Orthorhombic NaBTe2 from first principles

This crystal was derived from AgBS2 (Pmc21; itself made from GeSe by substitution) by replacing Ag by Na, then replacing S by Te.

How was it computed?
The geometry is from PBE (VASP, 520 eV cutoff) under symmetry constraints. Values from the machine-learned potential MACE-MPA-0 follow a separate relaxation.

Computing times, on virtual CPUs of a shared server
Method | k-points | One run
PBE (VASP) | 10×7×3 | 4.4 min on 1 CPU
MACE-MPA-0 | n/a | under 1 s on 1 CPU
One run is the wall time to compute the 8-atom cell from scratch, at fixed geometry with those k-points, plus any analysis of its bands, orbitals and charges, which differs between methods.

The density of states is a broadened average over interpolated bands, and can be 20% or more from the value at the Fermi level itself.

What does the calculation predict?
Formation energy (eV/atom): PBE gives −0.049, MACE-MPA-0 gives −0.109
Volume per atom (Å³): PBE gives 32.12, MACE-MPA-0 gives 31.38
Density of states within 0.4 eV of E_F (states/eV per atom): PBE gives 0.27

It has no band gap in PBE, and the states at the Fermi level are mainly Te p and B p. PBE in the program Quantum ESPRESSO has no result, as it relaxes the crystal to another structure. PBE in the program GPAW has no result, as it relaxes the crystal to another structure.

What is known of its stability?
At 0 K, PBE finds a vibration that is very soft or unstable.

Where are the atoms?
The crystal is orthorhombic (Amm2). Its 8-atom cell in POSCAR format:
NaBTe2
1.0
3.6785 0 0
0 5.0776 0
0 0 13.7594
B Te Na
2 4 2
Direct
0.5 0.75 0.808
0.5 0.25 0.308
0 0.75 0.8982
0.5 0.25 0.1504
0.5 0.75 0.6504
0 0.25 0.3982
0 0.75 0.1434
0 0.25 0.6434